Relaxed structures: Mg6InSn

In Mg6InSn, one In atom in 8 was replaced by Tl or Pb. All runs used one cell of 64 atoms, in which the atoms and the lattice relaxed.

Mg6InSn (P4/mmm), relaxed in r2SCAN:
{"group": "P4/mmm", "cell": {"a": 4.457, "c": 8.964}, "sites": [["In", "1c", 0.5, 0.5, 0], ["Mg", "1a", 0, 0, 0], ["Mg", "1b", 0, 0, 0.5], ["Mg", "4i", 0, 0.5, 0.2479], ["Sn", "1d", 0.5, 0.5, 0.5]]}

Mg6InSn (P4/mmm), relaxed in PBEsol:
{"group": "P4/mmm", "cell": {"a": 4.457, "c": 8.908}, "sites": [["In", "1c", 0.5, 0.5, 0], ["Mg", "1a", 0, 0, 0], ["Mg", "1b", 0, 0, 0.5], ["Mg", "4i", 0, 0.5, 0.2479], ["Sn", "1d", 0.5, 0.5, 0.5]]}

Mg6InSn (P4/mmm), relaxed in HSE06:
{"group": "P4/mmm", "cell": {"a": 4.476, "c": 8.992}, "sites": [["In", "1c", 0.5, 0.5, 0], ["Mg", "1a", 0, 0, 0], ["Mg", "1b", 0, 0, 0.5], ["Mg", "4i", 0, 0.5, 0.2484], ["Sn", "1d", 0.5, 0.5, 0.5]]}

Mg6InSn (P4/mmm), relaxed in HSE03:
{"group": "P4/mmm", "cell": {"a": 4.483, "c": 8.991}, "sites": [["In", "1c", 0.5, 0.5, 0], ["Mg", "1a", 0, 0, 0], ["Mg", "1b", 0, 0, 0.5], ["Mg", "4i", 0, 0.5, 0.2484], ["Sn", "1d", 0.5, 0.5, 0.5]]}

Tl substituting for In in Mg6InSn (P4/mmm), 1 in 8, relaxed in r2SCAN:
{"group": "I4/mmm", "cell": {"a": 12.606, "c": 17.937}, "sites": [["In", "2b", 0, 0, 0.5], ["In", "4c", 0, 0.5, 0], ["In", "8h", 0.2499, 0.2499, 0], ["Mg", "8i", 0, 0.2509, 0], ["Mg", "8j", 0, 0.25, 0.5], ["Mg", "16m", 0.125, 0.125, 0.376], ["Mg", "16m", 0.1254, 0.1254, 0.1244], ["Mg", "16n", 0, 0.25, 0.2501], ["Mg", "32o", 0.1249, 0.375, 0.376], ["Sn", "4d", 0, 0.5, 0.25], ["Sn", "4e", 0, 0, 0.2498], ["Sn", "8f", 0.25, 0.25, 0.25], ["Tl", "2a", 0, 0, 0]]}

Tl substituting for In in Mg6InSn (P4/mmm), 1 in 8, relaxed in PBEsol:
{"group": "I4/mmm", "cell": {"a": 12.607, "c": 17.839}, "sites": [["In", "2b", 0, 0, 0.5], ["In", "4c", 0, 0.5, 0], ["In", "8h", 0.2499, 0.2499, 0], ["Mg", "8i", 0, 0.2509, 0], ["Mg", "8j", 0, 0.25, 0.5], ["Mg", "16m", 0.125, 0.125, 0.376], ["Mg", "16m", 0.1255, 0.1255, 0.1245], ["Mg", "16n", 0, 0.2501, 0.2501], ["Mg", "32o", 0.1249, 0.375, 0.376], ["Sn", "4d", 0, 0.5, 0.25], ["Sn", "4e", 0, 0, 0.2499], ["Sn", "8f", 0.25, 0.25, 0.25], ["Tl", "2a", 0, 0, 0]]}

Tl substituting for In in Mg6InSn (P4/mmm), 1 in 8, relaxed in HSE06:
{"group": "I4/mmm", "cell": {"a": 12.663, "c": 17.987}, "sites": [["In", "2b", 0, 0, 0.5], ["In", "4c", 0, 0.5, 0], ["In", "8h", 0.2499, 0.2499, 0], ["Mg", "8i", 0, 0.251, 0], ["Mg", "8j", 0, 0.2501, 0.5], ["Mg", "16m", 0.1251, 0.1251, 0.3758], ["Mg", "16m", 0.1255, 0.1255, 0.1247], ["Mg", "16n", 0, 0.2501, 0.2501], ["Mg", "32o", 0.1249, 0.375, 0.3759], ["Sn", "4d", 0, 0.5, 0.25], ["Sn", "4e", 0, 0, 0.2498], ["Sn", "8f", 0.25, 0.25, 0.25], ["Tl", "2a", 0, 0, 0]]}

Tl substituting for In in Mg6InSn (P4/mmm), 1 in 8, relaxed in HSE03:
{"group": "I4/mmm", "cell": {"a": 12.684, "c": 17.982}, "sites": [["In", "2b", 0, 0, 0.5], ["In", "4c", 0, 0.5, 0], ["In", "8h", 0.2499, 0.2499, 0], ["Mg", "8i", 0, 0.251, 0], ["Mg", "8j", 0, 0.2501, 0.5], ["Mg", "16m", 0.1251, 0.1251, 0.3758], ["Mg", "16m", 0.1255, 0.1255, 0.1247], ["Mg", "16n", 0, 0.2501, 0.2501], ["Mg", "32o", 0.1249, 0.375, 0.3758], ["Sn", "4d", 0, 0.5, 0.25], ["Sn", "4e", 0, 0, 0.2498], ["Sn", "8f", 0.25, 0.25, 0.25], ["Tl", "2a", 0, 0, 0]]}

Pb substituting for In in Mg6InSn (P4/mmm), 1 in 8, relaxed in r2SCAN:
{"group": "I4/mmm", "cell": {"a": 12.599, "c": 17.99}, "sites": [["In", "2b", 0, 0, 0.5], ["In", "4c", 0, 0.5, 0], ["In", "8h", 0.2495, 0.2495, 0], ["Mg", "8i", 0, 0.2522, 0], ["Mg", "8j", 0, 0.2499, 0.5], ["Mg", "16m", 0.125, 0.125, 0.3759], ["Mg", "16m", 0.1264, 0.1264, 0.1252], ["Mg", "16n", 0, 0.2503, 0.2502], ["Mg", "32o", 0.1247, 0.375, 0.3758], ["Pb", "2a", 0, 0, 0], ["Sn", "4d", 0, 0.5, 0.25], ["Sn", "4e", 0, 0, 0.2488], ["Sn", "8f", 0.25, 0.25, 0.25]]}

Pb substituting for In in Mg6InSn (P4/mmm), 1 in 8, relaxed in PBEsol:
{"group": "I4/mmm", "cell": {"a": 12.611, "c": 17.868}, "sites": [["In", "2b", 0, 0, 0.5], ["In", "4c", 0, 0.5, 0], ["In", "8h", 0.2497, 0.2497, 0], ["Mg", "8i", 0, 0.2523, 0], ["Mg", "8j", 0, 0.25, 0.5], ["Mg", "16m", 0.1249, 0.1249, 0.3759], ["Mg", "16m", 0.1264, 0.1264, 0.1253], ["Mg", "16n", 0, 0.2502, 0.2503], ["Mg", "32o", 0.1246, 0.3749, 0.3758], ["Pb", "2a", 0, 0, 0], ["Sn", "4d", 0, 0.5, 0.25], ["Sn", "4e", 0, 0, 0.2493], ["Sn", "8f", 0.25, 0.25, 0.25]]}

Pb substituting for In in Mg6InSn (P4/mmm), 1 in 8, relaxed in HSE06:
{"group": "I4/mmm", "cell": {"a": 12.648, "c": 18.058}, "sites": [["In", "2b", 0, 0, 0.5], ["In", "4c", 0, 0.5, 0], ["In", "8h", 0.2495, 0.2495, 0], ["Mg", "8i", 0, 0.2519, 0], ["Mg", "8j", 0, 0.25, 0.5], ["Mg", "16m", 0.125, 0.125, 0.3757], ["Mg", "16m", 0.1263, 0.1263, 0.1254], ["Mg", "16n", 0, 0.2502, 0.2503], ["Mg", "32o", 0.1248, 0.375, 0.3756], ["Pb", "2a", 0, 0, 0], ["Sn", "4d", 0, 0.5, 0.25], ["Sn", "4e", 0, 0, 0.249], ["Sn", "8f", 0.25, 0.25, 0.25]]}

Pb substituting for In in Mg6InSn (P4/mmm), 1 in 8, relaxed in HSE03:
{"group": "I4/mmm", "cell": {"a": 12.669, "c": 18.054}, "sites": [["In", "2b", 0, 0, 0.5], ["In", "4c", 0, 0.5, 0], ["In", "8h", 0.2495, 0.2495, 0], ["Mg", "8i", 0, 0.2519, 0], ["Mg", "8j", 0, 0.2499, 0.5], ["Mg", "16m", 0.125, 0.125, 0.3757], ["Mg", "16m", 0.1263, 0.1263, 0.1255], ["Mg", "16n", 0, 0.2502, 0.2503], ["Mg", "32o", 0.1248, 0.3749, 0.3756], ["Pb", "2a", 0, 0, 0], ["Sn", "4d", 0, 0.5, 0.25], ["Sn", "4e", 0, 0, 0.2491], ["Sn", "8f", 0.25, 0.25, 0.25]]}
